Relaxed structures: HgO

In HgO, one Hg atom in 12 was replaced by Ti, Pd or Ir. All runs used one cell of 24 atoms, in which the atoms and the lattice relaxed.

HgO (P3221), relaxed in vdW-DF3-opt2 (Quantum ESPRESSO):
{"group": "P3_221", "cell": {"a": 3.618, "c": 8.782}, "sites": [["Hg", "3a", 0, 0.2403, "1/3"], ["O", "3b", 0, 0.5421, "5/6"]]}

HgO (P3221), relaxed in LDA+U (SIESTA):
{"group": "P3_221", "cell": {"a": 3.394, "c": 8.35}, "sites": [["Hg", "3a", 0, 0.6876, "1/3"], ["O", "3b", 0, 0.5542, "5/6"]]}

Ti substituting for Hg in HgO (P3221), 1 in 12, relaxed in r2SCAN+rVV10 (our DFT code):
24
Lattice="7.3618 -0.0119 0.181 -3.6906 6.2161 0.1535 0.197 0.3551 8.6613" pbc="T T T"
Hg 5.219 2.467 0.313
Hg -0.413 5.736 0.325
O 5.771 0.079 1.53
O 3.959 3.326 1.631
O 2.115 0.275 1.668
O 0.1 3.117 1.83
Hg 3.468 1.031 2.999
Hg -2.31 4.142 3.002
Hg 6.952 0.721 3.074
Hg 1.439 3.787 3.179
O 4.883 1.721 4.29
O 2.789 4.406 4.537
O 0.599 1.262 4.596
O -1.193 4.946 4.616
Ti -2.242 6.181 5.736
Hg 4.946 0.41 5.871
Hg -0.746 3.38 5.888
Hg 2.538 3.381 6.399
O 2.608 0.854 6.478
O 4.291 5.1 7.169
O -0.74 2.017 7.376
O 1.054 5.336 7.599
Hg 1.594 2.923 8.795
Hg 3.366 5.856 8.821

Ti substituting for Hg in HgO (P3221), 1 in 12, relaxed in rVV10 (our DFT code):
24
Lattice="7.5613 0.0106 0.1904 -3.7723 6.2802 0.1929 0.2101 0.4145 8.8401" pbc="T T T"
Hg 1.466 2.563 0.157
Hg 5.394 2.53 0.362
Hg -0.393 5.768 0.364
O 5.943 0.109 1.578
O 2.169 0.277 1.68
O 4.07 3.396 1.68
O 0.118 3.162 1.872
Hg 3.551 1.049 3.043
Hg 7.139 0.786 3.16
Hg 1.465 3.868 3.254
Hg 5.146 4.225 3.302
O 5.002 1.768 4.351
O 2.838 4.527 4.63
O 0.613 1.306 4.72
O -1.242 5.05 4.748
Ti -2.274 6.294 5.907
Hg 5.078 0.473 5.994
Hg -0.71 3.456 6.03
Hg 2.652 3.46 6.537
O 2.673 0.91 6.631
O 4.406 5.225 7.33
O -0.686 2.112 7.59
O 1.142 5.435 7.797
Hg 3.484 5.989 9.043

Pd substituting for Hg in HgO (P3221), 1 in 12, relaxed in r2SCAN+rVV10 (our DFT code):
24
Lattice="7.0236 0 0 -3.5118 6.203 0.0326 0 0.0447 8.6589" pbc="T T T"
Hg 1.113 2.263 0.02
Hg 4.731 2.304 0.031
O 2.018 0.007 1.443
O 5.578 0.007 1.443
O 3.488 3.085 1.424
O -0.024 3.133 1.495
Hg 3.219 0.78 2.903
Hg 1.219 3.914 2.888
Hg 4.624 3.955 2.899
Hg -0.244 0.727 2.956
O 1.107 1.414 4.322
O 2.467 4.598 4.343
O 4.464 1.515 4.354
O -1.397 4.734 4.518
Pd 1.315 0.03 5.773
Hg 4.492 0.03 5.773
Hg 2.445 3.11 5.759
Hg -1.067 3.152 5.818
O 2.115 1.529 7.06
O 5.979 1.664 7.235
O 0.952 4.747 7.224
O -2.405 4.849 7.256
Hg 3.268 5.535 8.622
Hg -0.292 5.482 8.675

Pd substituting for Hg in HgO (P3221), 1 in 12, relaxed in rVV10 (our DFT code):
24
Lattice="7.1974 0 0 -3.5987 6.3233 0.0016 0 0.0016 8.8067" pbc="T T T"
Hg 1.166 2.294 0.006
Hg 4.869 2.333 0.016
O 3.596 3.135 1.43
O 2.034 0 1.468
O 5.68 0 1.468
O -0.003 3.189 1.507
Hg 1.27 3.991 2.921
Hg 4.765 4.03 2.931
Hg -0.286 0.746 3.005
Hg 3.268 0.8 2.95
O 1.104 1.418 4.408
O 4.563 1.526 4.427
O 2.555 4.678 4.401
O -1.403 4.821 4.589
Hg 2.546 3.146 5.846
Pd 1.298 0.001 5.871
Hg 4.611 0.001 5.871
Hg -1.053 3.179 5.898
O 2.196 1.505 7.155
O 6.153 1.647 7.343
O 0.964 4.799 7.317
O -2.495 4.907 7.336
Hg 3.313 5.579 8.739
Hg -0.33 5.525 8.794

Pd substituting for Hg in HgO (P3221), 1 in 12, relaxed in vdW-DF3-opt2 (Quantum ESPRESSO):
24
Lattice="7.1269 0 0 -3.5635 6.3069 0.0306 0 0.0424 8.7212" pbc="T T T"
Hg 4.794 2.354 0.07
O 2.084 0.007 1.454
O 5.681 0.007 1.454
O -0.012 3.168 1.473
O 3.551 3.153 1.465
Hg 3.29 0.79 2.922
Hg 1.23 3.967 2.868
Hg -0.227 0.721 2.971
Hg 4.679 4.039 2.951
O 1.163 1.385 4.326
O 2.464 4.656 4.345
O 4.553 1.516 4.381
O -1.449 4.809 4.595
Pd 1.361 0.028 5.814
Hg 4.566 0.028 5.814
Hg 2.407 3.156 5.761
Hg -1.157 3.207 5.898
O 2.115 1.554 7.064
O 6.028 1.707 7.314
O 0.989 4.848 7.278
O -2.4 4.978 7.333
Hg 1.115 2.324 8.708
Hg -0.273 5.573 8.737
Hg 3.337 5.642 8.687

Pd substituting for Hg in HgO (P3221), 1 in 12, relaxed in LDA+U (SIESTA):
24
Lattice="6.5587 0 0 -3.2794 5.8968 0.1617 0 0.2239 8.4396" pbc="T T T"
Hg 4.257 2.025 0.089
Hg 0.906 2.022 0.164
O 2.89 3.028 1.325
O 1.651 0.037 1.407
O 4.949 0.037 1.407
O -0.389 2.943 1.65
Hg 4.185 3.95 2.81
Hg 2.93 0.948 2.858
Hg 0.978 3.946 2.886
Hg -0.343 0.881 2.997
O 4.292 1.884 4.241
O 2.273 4.737 4.304
O 1.174 1.726 4.388
O -1.177 4.761 4.374
Pd 1.432 0.149 5.626
Hg 4.305 0.149 5.626
Hg -0.416 3.05 5.64
Hg 2.863 3.145 5.774
O 2.102 1.434 7.04
O -2.105 4.469 7.026
O 5.553 1.459 7.11
O 1.013 4.311 7.173
Hg 2.937 5.315 8.417
Hg -0.349 5.247 8.557

Ir substituting for Hg in HgO (P3221), 1 in 12, spin-polarized, relaxed in r2SCAN+rVV10 (our DFT code) (doubtful):
24
Lattice="6.953 0 0 -3.4765 6.3187 0.0778 0 0.1026 8.7152" pbc="T T T"
Hg 4.595 2.356 0.113
Hg -0.188 5.52 0.097
O 2.074 0.017 1.453
O 5.561 0.017 1.453
O -0.097 3.142 1.503
O 3.379 3.211 1.48
Hg 3.289 0.833 2.886
Hg 1.119 3.997 2.87
Hg -0.195 0.727 2.98
Hg 4.515 4.1 2.981
O 4.557 1.559 4.318
O 2.323 4.744 4.326
O 1.133 1.382 4.419
O -1.447 4.852 4.672
Ir 1.528 0.068 5.81
Hg 4.525 0.068 5.81
Hg 2.295 3.269 5.776
Hg -1.182 3.186 5.922
O 2.029 1.604 7.026
O -2.343 5.073 7.279
O 5.8 1.712 7.372
O 1.081 4.896 7.38
Hg 1.039 2.356 8.717
Hg 3.281 5.729 8.718

Ir substituting for Hg in HgO (P3221), 1 in 12, spin-polarized, relaxed in rVV10 (our DFT code):
24
Lattice="7.12 0 0 -3.56 6.4495 0.041 0 0.0524 8.8457" pbc="T T T"
Hg 1.078 2.241 0.045
Hg 4.721 2.368 0.062
Hg -0.234 5.582 0.08
O 3.446 3.248 1.425
O 2.058 0.009 1.474
O 5.626 0.009 1.474
O -0.114 3.219 1.565
Hg 3.326 0.885 2.91
Hg 1.161 4.098 2.928
Hg 4.638 4.226 2.944
Hg -0.267 0.767 3.032
O 4.666 1.567 4.377
O 2.448 4.835 4.378
O 1.148 1.378 4.514
O -1.456 4.998 4.723
Ir 1.535 0.035 5.897
Hg 4.673 0.035 5.897
Hg -1.136 3.208 5.947
Hg 2.424 3.312 5.888
O 2.104 1.522 7.112
O -2.412 5.142 7.321
O 6.008 1.684 7.457
O 1.106 4.952 7.458
Hg 3.293 5.752 8.803
